Crystal record: HfWSi4 (C2/m)

HfWSi4 was modelled from NbWSi4 (C2/m; itself made from WSi2 by substitution) by replacing Nb by Hf.

How was it computed?
VASP relaxed the cell in PBE, with PBE PAW potentials (Si, Hf_pv, W_sv), a 500 eV cutoff, Gaussian smearing of 0.1 eV. A copy was also relaxed with the machine-learned potential PET-MAD-S 1.6.

Computing times, on virtual CPUs of a shared server
Method | k-points | One run
PBE (VASP) | 12×12×6 | not given
r2SCAN (GPAW) | 12×12×6 | 4.5 min on 6 CPUs
PET-MAD-S 1.6 | n/a | under 1 s on 1 CPU
One run is the wall time to compute the 6-atom cell from scratch, at fixed geometry with those k-points, plus any analysis of its bands, orbitals and charges, which differs between methods.

The density of states is a broadened average over interpolated bands, and can be 20% or more from the value at the Fermi level itself.

Where are the atoms?
The crystal is monoclinic (C2/m). Its primitive cell in extended XYZ format, in Å:
6
Lattice="-1.6279 -1.6516 4.08 1.6279 -1.6516 4.08 0 6.7514 0.0468" pbc="T T T"
Si 0 3.482 5.49
Si 0 3.538 2.782
Si 0 -0.09 5.424
Si 0 -0.034 2.717
Hf 0 3.376 0.023
W 0 0 0

What does the calculation predict?
Property | PBE | PET-MAD-S 1.6
Formation energy (eV/atom) | −0.333 | −0.290
Volume per atom (Å³) | 14.99 | 14.72
Bulk modulus (GPa) | n/a | 149
Density of states at E_F (states/eV per atom) | 0.29 | n/a

It has no band gap in PBE, and the states at the Fermi level are mainly Hf d, W d and Si p.

What is known of its stability?
At 0 K, PET-MAD-S 1.6 finds a vibration that is very soft or unstable.